Tetragonal WGa2OF5 from first principles

WGa2OF5 was derived from WTl2OF5 (I4mm) by replacing Tl by Ga.

We optimised the atoms and lattice with plane-wave r2SCAN in VASP, keeping the symmetry. For comparison we relaxed it with the machine-learned potential PET-OMat-S.

Computing times, on virtual CPUs of a shared Intel Xeon server
Method | k-points | One run
r2SCAN (VASP) | 7×7×7 | 3.4 min on 6 CPUs
PET-OMat-S | n/a | under 1 s on 1 CPU
One run is the wall time to compute the 9-atom cell from scratch, at fixed geometry with those k-points, plus any analysis of its bands, orbitals and charges, which differs between methods.

A machine-learned potential finds that this structure, once disturbed, distorts and gains at least 52 meV per atom. The density of states is a broadened average over interpolated bands, and can be 20% or more from the value at the Fermi level itself. A review of the runs doubts the density of states, as the average over energy may be far from the value at the Fermi level itself, and can even change the other way.

Formation energy (eV/atom): r2SCAN gives −2.050
Volume per atom (Å³): r2SCAN gives 16.79, PET-OMat-S gives 19.36
Density of states at E_F (states/eV per atom): r2SCAN gives 0.59

It has no band gap in r2SCAN, and the states at the Fermi level are mainly W d. The hybrid HSE06 in the program VASP has no result, as it failed a test of convergence.

At 0 K, PET-OMat-S finds it unstable, with imaginary vibration at the zone centre (down to 69i cm⁻¹).

The crystal is tetragonal (I4mm). Its primitive cell in extended XYZ format, in Å:
9
Lattice="-2.8651 2.8651 4.6027 2.8651 -2.8651 4.6027 2.8651 2.8651 -4.6027" pbc="T T T"
O 0 0 3.928
F 0 0 0.137
F 1.371 1.371 1.844
F 1.495 -1.495 6.446
F 1.495 1.495 6.446
F -1.495 1.495 6.446
W 0 0 2.193
Ga 0 2.865 0.198
Ga 2.865 0 0.198